Relaxed structures: Ta2NbN3

In Ta2NbN3, one N atom in 18 was replaced by C, O or S. All runs used one cell of 36 atoms, in which the atoms and the lattice relaxed.

C substituting for N in Ta2NbN3 (P-6), 1 in 18, relaxed in PBE:
36
Lattice="5.2308 -0.0004 5.8458 -2.6157 4.5442 5.8457 -2.615 -4.5438 5.8457" pbc="T T T"
N -1.035 -1.763 2.925
Ta -0.005 0 2.925
N 2.038 -0.015 2.925
N -1.01 1.778 2.926
N -1.025 -1.785 5.846
Ta -0.023 -0.001 5.846
N 2.027 -0.015 5.846
N -1.001 1.796 5.846
Nb 0.004 -3.032 7.308
Ta -2.618 -1.515 7.298
Ta 2.614 -1.513 7.308
Nb -2.619 1.514 7.299
Nb 2.615 1.512 7.307
Ta 0.004 3.031 7.307
N 1.604 -2.769 8.764
N -1.028 -1.767 8.771
N -3.185 -0.015 8.776
Ta 0.001 0 8.769
N 2.043 -0.015 8.76
N -1.003 1.782 8.77
N 1.579 2.783 8.764
Nb -0.001 -3.033 10.231
Ta -2.61 -1.515 10.229
Ta 2.612 -1.515 10.239
Nb -2.61 1.515 10.229
Nb 2.611 1.514 10.238
Ta -0.002 3.033 10.231
N 1.608 -2.78 11.691
N -1.031 -1.777 11.691
Ta -5.225 0 11.691
N -3.181 -0.015 11.691
Ta -0.014 0.002 11.691
C 2.059 -0.005 11.692
N -1.007 1.793 11.692
N 1.581 2.793 11.692
Ta 0.003 0 14.61

O substituting for N in Ta2NbN3 (P-6), 1 in 18, relaxed in PBE:
36
Lattice="5.2411 0.0009 5.8543 -2.6197 4.5255 5.8543 -2.6211 -4.5261 5.8542" pbc="T T T"
N -1.037 -1.762 2.927
Ta 0.002 0 2.928
N 2.048 -0.015 2.929
N -1.006 1.779 2.925
N -1.054 -1.745 5.854
Ta 0.01 0 5.854
N 2.055 -0.016 5.854
Ta 5.233 0.003 5.854
N -1.024 1.766 5.855
Nb -0.004 -3.016 7.317
Ta -2.606 -1.534 7.344
Ta 2.622 -1.509 7.314
Nb -2.604 1.536 7.342
Nb 2.622 1.509 7.315
Ta -0.003 3.017 7.318
N 1.613 -2.752 8.776
N -1.035 -1.764 8.788
N -3.188 -0.017 8.773
Ta 0.003 0 8.786
N 2.049 -0.016 8.788
N -1.006 1.779 8.79
N 1.585 2.769 8.775
Nb 0.003 -3.016 10.245
Ta -2.624 -1.507 10.25
Ta 2.631 -1.535 10.219
Nb -2.624 1.508 10.25
Nb 2.634 1.538 10.221
Ta 0.005 3.015 10.245
N 1.613 -2.732 11.708
N -1.047 -1.754 11.708
N -3.205 -0.015 11.709
Ta -0.025 -0.001 11.708
O 2.034 -0.025 11.708
N -1.018 1.769 11.708
N 1.589 2.751 11.708
Ta 0.005 -0.001 14.63

S substituting for N in Ta2NbN3 (P-6), 1 in 18, relaxed in PBE:
36
Lattice="5.2841 0.0032 5.8814 -2.6412 4.5801 5.8832 -2.6465 -4.5828 5.8829" pbc="T T T"
N -1.03 -1.768 2.929
N -0.993 1.783 2.93
Ta 0.012 -0.002 2.952
N 2.066 -0.016 2.953
N -1.038 -1.792 5.884
Ta -0.006 0.001 5.885
N 2.047 -0.014 5.883
N -1.01 1.809 5.886
Ta 2.639 -1.51 7.339
Nb 2.643 1.51 7.345
Nb -0.002 -3.055 7.362
Ta -2.582 -1.634 7.412
Nb -2.575 1.633 7.419
Ta 0.002 3.056 7.363
N 1.633 -2.804 8.801
N -3.208 -0.025 8.817
Ta 0.005 -0.002 8.831
N 2.061 -0.024 8.816
N 1.606 2.823 8.804
N -1.016 -1.788 8.857
N -0.98 1.802 8.86
Ta 2.689 -1.635 10.23
Nb 2.699 1.639 10.224
Nb 0.005 -3.073 10.297
Ta -2.645 -1.529 10.301
Nb -2.644 1.528 10.297
Ta 0.011 3.071 10.298
N 1.637 -2.823 11.763
N -1.102 -1.843 11.766
Ta -5.268 -0.004 11.762
N -3.207 -0.019 11.767
Ta -0.299 0 11.764
S 1.951 0.01 11.76
N -1.072 1.858 11.764
N 1.608 2.844 11.764
Ta 0.012 -0.001 14.689
